Crystal record: LiCo6Bi4 (P-6m2)

LiCo6Bi4 was derived from MgCo6P4 (P-6m2) by replacing Mg by Li, then replacing P by Bi.

How was it computed?
The geometry is from PBE (VASP, 520 eV cutoff) under symmetry constraints. Single-point runs followed with rSCAN (VASP). Values from the machine-learned potential MACE-MPA-0 follow a separate relaxation.

Computing times, on virtual CPUs of a shared server
Method | k-points | One run
PBE (VASP) | 5×5×8 | 4.2 min on 4 CPUs
rSCAN (VASP) | 5×5×8 | 8.6 min on 6 CPUs
MACE-MPA-0 | n/a | under 1 s on 1 CPU
One run is the wall time to compute the 11-atom cell from scratch, at fixed geometry with those k-points, plus any analysis of its bands, orbitals and charges, which differs between methods.

A machine-learned potential finds that this structure, once disturbed, distorts and gains at least 94 meV per atom. The density of states is a broadened average over interpolated bands, and can be 20% or more from the value at the Fermi level itself. The spins were started parallel, and another order may lie lower. A review of the runs doubts the density of states from PBE (VASP), as the average over energy may be far from the value at the Fermi level itself, and can even change the other way.

What does the calculation predict?
Property | PBE | MACE-MPA-0 | rSCAN
Formation energy (eV/atom) | 0.360 | 0.370 | n/a
Spin moment per atom (μB) | 0.40 | n/a | 0.77
Volume per atom (Å³) | 17.77 | 17.09 | n/a
Density of states within 0.4 eV of E_F (states/eV per atom) | 1.03 | n/a | 0.72

It has no band gap in PBE, and the states at the Fermi level are mainly Co d. In Quantum ESPRESSO, PBE gives a formation energy of 0.408 eV/atom. Local-orbital PBE in the program CP2K has no result, as it didn't converge within the allowed steps.

What is known of its stability?
At 0 K, MACE-MPA-0 finds almost no stiffness against one strain. In PBE it is unstable against its elements.

Where are the atoms?
data_LiCo6Bi4
_symmetry_space_group_name_H-M 'P-6m2'
_symmetry_Int_Tables_number 187
_cell_length_a 7.398
_cell_length_b 7.398
_cell_length_c 4.123
_cell_angle_alpha 90
_cell_angle_beta 90
_cell_angle_gamma 120
loop_
_atom_site_label
_atom_site_fract_x
_atom_site_fract_y
_atom_site_fract_z
Li1 0.6667 0.3333 0
Bi1 0.015 0.5075 0.5
Bi2 0 0 0
Co1 0.2393 0.1196 0.5
Co2 0.2188 0.4377 0